Relaxed structures: LaIrIn4

One point defect at a time was put into LaIrIn4: La vacancy; Ir vacancy. The perfect cell has 24 atoms. Its lattice was held, and the atoms relaxed.

A neutral La vacancy in LaIrIn4 (Pmma), 24-atom cell, relaxed in r2SCAN:
{"group": "Fmm2", "cell": {"a": 8.93, "b": 16.919, "c": 14.994}, "sites": [["In", "8b", 0.25, 0.25, 0.4037], ["In", "8c", 0, 0.1236, 0.8745], ["In", "8c", 0, 0.1258, 0.3734], ["In", "8d", 0.2414, 0, 0.8407], ["In", "16e", 0.24, 0.09, 0.5338], ["In", "16e", 0.2441, 0.1546, 0.7201], ["Ir", "4a", 0, 0, 0.4696], ["Ir", "4a", 0, 0, 0.9807], ["Ir", "8c", 0, 0.2495, 0.7713], ["La", "4a", 0, 0, 0.1812], ["La", "8c", 0, 0.2467, 0.0723]]}

A neutral La vacancy in LaIrIn4 (Pmma), 24-atom cell, relaxed in PBEsol:
{"group": "Fmm2", "cell": {"a": 8.842, "b": 16.77, "c": 14.875}, "sites": [["In", "8b", 0.25, 0.25, 0.4041], ["In", "8c", 0, 0.1239, 0.8749], ["In", "8c", 0, 0.1257, 0.3734], ["In", "8d", 0.2418, 0, 0.8407], ["In", "16e", 0.2407, 0.0907, 0.5343], ["In", "16e", 0.2447, 0.1545, 0.7192], ["Ir", "4a", 0, 0, 0.4714], ["Ir", "4a", 0, 0, 0.9817], ["Ir", "8c", 0, 0.2496, 0.7704], ["La", "4a", 0, 0, 0.1817], ["La", "8c", 0, 0.2467, 0.0716]]}

A neutral Ir vacancy in LaIrIn4 (Pmma), 24-atom cell, relaxed in r2SCAN:
{"group": "Fmm2", "cell": {"a": 8.93, "b": 16.919, "c": 14.994}, "sites": [["In", "8b", 0.25, 0.25, 0.4032], ["In", "8c", 0, 0.1101, 0.3907], ["In", "8c", 0, 0.1267, 0.8709], ["In", "8d", 0.243, 0, 0.839], ["In", "16e", 0.2455, 0.0922, 0.0295], ["In", "16e", 0.2497, 0.1579, 0.219], ["Ir", "4a", 0, 0, 0.9712], ["Ir", "8c", 0, 0.2423, 0.2789], ["La", "4a", 0, 0, 0.1812], ["La", "4a", 0, 0, 0.6697], ["La", "8c", 0, 0.2457, 0.5696]]}

A neutral Ir vacancy in LaIrIn4 (Pmma), 24-atom cell, relaxed in PBEsol:
{"group": "Fmm2", "cell": {"a": 8.842, "b": 16.77, "c": 14.875}, "sites": [["In", "8b", 0.25, 0.25, 0.4038], ["In", "8c", 0, 0.1091, 0.3912], ["In", "8c", 0, 0.1271, 0.8711], ["In", "8d", 0.2415, 0, 0.8382], ["In", "16e", 0.2451, 0.093, 0.03], ["In", "16e", 0.2491, 0.1572, 0.7184], ["Ir", "4a", 0, 0, 0.9724], ["Ir", "8c", 0, 0.2414, 0.2781], ["La", "4a", 0, 0, 0.1816], ["La", "4a", 0, 0, 0.6687], ["La", "8c", 0, 0.2455, 0.57]]}
